Relaxed structures: IrAl

In IrAl, every Ir atom was replaced by Co or Rh. Each began in the structure of IrAl, and the atoms and the lattice relaxed within its symmetry.

IrAl (Pm-3m), relaxed in revPBE (ABINIT):
{"group": "Pm-3m", "cell": {"a": 3.025}, "sites": [["Al", "1a", 0, 0, 0], ["Ir", "1b", 0.5, 0.5, 0.5]]}

RhAl (Pm-3m), relaxed in revPBE (ABINIT):
{"group": "Pm-3m", "cell": {"a": 3.015}, "sites": [["Al", "1a", 0, 0, 0], ["Rh", "1b", 0.5, 0.5, 0.5]]}
